Crystal record: TiW2Mo4Al (R3m)

TiW2Mo4Al was built from TiW2Mo4Al (R-3m; itself made from TiWMo2 by substitution) by rearranging the Al and W atoms into a pattern of space group R3m.

Method
We optimised the atoms and lattice with plane-wave r2SCAN in VASP, keeping the symmetry. For comparison we relaxed it with PBEsol (Quantum ESPRESSO) and the machine-learned potential PET-OMat-S.

Computing times, on virtual CPUs of a shared Intel Xeon server
Method | k-points | One run
r2SCAN (VASP) | 7×7×7 | not given
PBEsol (Quantum ESPRESSO) | 7×7×7 | 14 min on 16 CPUs
rMS-RPBEl (VASP) | 7×7×7 | not given
PET-OMat-S | n/a | under 1 s on 1 CPU
One run is the wall time to compute the 16-atom cell from scratch, at fixed geometry with those k-points, plus any analysis of its bands, orbitals and charges, which differs between methods.

The density of states is a broadened average over interpolated bands, and can be 20% or more from the value at the Fermi level itself.

Properties
Method | Formation energy (eV/atom) | Volume per atom (Å³) | Bulk modulus (GPa) | Density of states within 0.4 eV of E_F (states/eV per atom)
r2SCAN | −0.074 | 15.60 | n/a | 0.80
PBEsol | −0.073 | 15.24 | n/a | 0.82
PET-OMat-S | −0.068 | 15.73 | 217 | n/a

It has no band gap in r2SCAN, and the states at the Fermi level are mainly Mo d.

Stability
At 0 K, PET-OMat-S finds no imaginary vibration in a supercell of 64 atoms. In r2SCAN another ordering, of space group R-3m, lies 6 meV/atom lower.

Structure
Trigonal, R3m (No. 160, hexagonal axes), with a = 4.464 Å, c = 43.399 Å
Al 3a (0, 0, 0.9998), 3a (0, 0, 0.1246)
W 3a (0, 0, 0.4981), 3a (0, 0, 0.6265), 3a (0, 0, 0.3744), 3a (0, 0, 0.8748)
Ti 3a (0, 0, 0.7511), 3a (0, 0, 0.2507)
Mo 3a (0, 0, 0.8136), 3a (0, 0, 0.3122), 3a (0, 0, 0.6889), 3a (0, 0, 0.1874), 3a (0, 0, 0.0621), 3a (0, 0, 0.5621), 3a (0, 0, 0.4361), 3a (0, 0, 0.9375)